Computed properties of BaCaAu2Ag2 (P-3m1)

The starting structure is a calculated one from the Alexandria database (agm004753250).

Method
r2SCAN: meta-GGA DFT (our DFT code), gave the structure
HSE06: hybrid DFT (our DFT code), relaxed for itself

Computing times, on virtual CPUs of a shared AMD EPYC server
Method | k-points | One run
r2SCAN (our DFT code) | 9×9×5 | 46 s on 1 CPU
r2SCAN+SOC (our DFT code) | 9×9×5 | 64 s on 2 CPUs
mBEEF (VASP) | 9×9×5 | not given
HSE06 (our DFT code) | 7×7×4 | 53 s on 4 CPUs
One run is the wall time to compute the 6-atom cell from scratch, at fixed geometry with those k-points, plus any analysis of its bands, orbitals and charges, which differs between methods.

The plasma energy is the unscreened one, from the bands' slopes on the Fermi surface, which was sampled on a fine grid of its own, and not on the k-mesh. It is not the plasmon's energy, which is shifted by transitions between bands. Among metals that have been measured, Drude fits to optical data mostly come within 10% of such values for simple and noble metals. They are up to about 40% lower for transition metals and their compounds, and lower still for strongly correlated ones. The mean over directions is a root mean square, and can be far from the value in any one direction: here the values in the basal plane and along c differ by a factor of up to 1.6. Spin-orbit coupling can matter with Au: in tests on metals with 5d elements, it lowered the plasma energy by 5% typically and 17% at most. The resistivity is only the part that phonons cause in a perfect, ordered crystal, by the Boltzmann equation with harmonic phonons and no thermal expansion. In tests, half of 74 compounds measured 1.1 to 2 times r2SCAN's value, or 1.2 to 2.1 times PBEsol's, in part from their defects. A quarter measured more, carbides often several times as much, and a few about a third less than was computed. Spin-orbit coupling is left out, and can matter with Au: in tests with Ta, W, Re, Ir and Pt, leaving it out put the resistivity 4 to 36% low. The mean over directions is the inverse of the mean conductivity, and is near a polycrystal's value. HSE06 tends to make a metal's bands too wide and its moments too large, so a GGA is often nearer to measurement.

Structure
data_BaCaAu2Ag2
_symmetry_space_group_name_H-M 'P-3m1'
_symmetry_Int_Tables_number 164
_cell_length_a 4.787
_cell_length_b 4.787
_cell_length_c 7.774
_cell_angle_alpha 90
_cell_angle_beta 90
_cell_angle_gamma 120
loop_
_atom_site_label
_atom_site_fract_x
_atom_site_fract_y
_atom_site_fract_z
Ca1 0 0 0.5
Ag1 0.3333 0.6667 0.3011
Ba1 0 0 0
Au1 0.6667 0.3333 0.2921

Properties
Formation energy (eV/atom): r2SCAN gives −0.571, HSE06 gives −0.507
Volume per atom (Å³): r2SCAN gives 25.71, HSE06 gives 26.46
Resistivity from phonons at 300 K (mean over directions), in μΩ cm: r2SCAN gives 16.2
Drude plasma energy (mean over directions), in eV: r2SCAN gives 4.22

It has no band gap in r2SCAN. It has none in HSE06 either.

Stability
At 0 K, r2SCAN finds no imaginary vibration in a supercell of 108 atoms.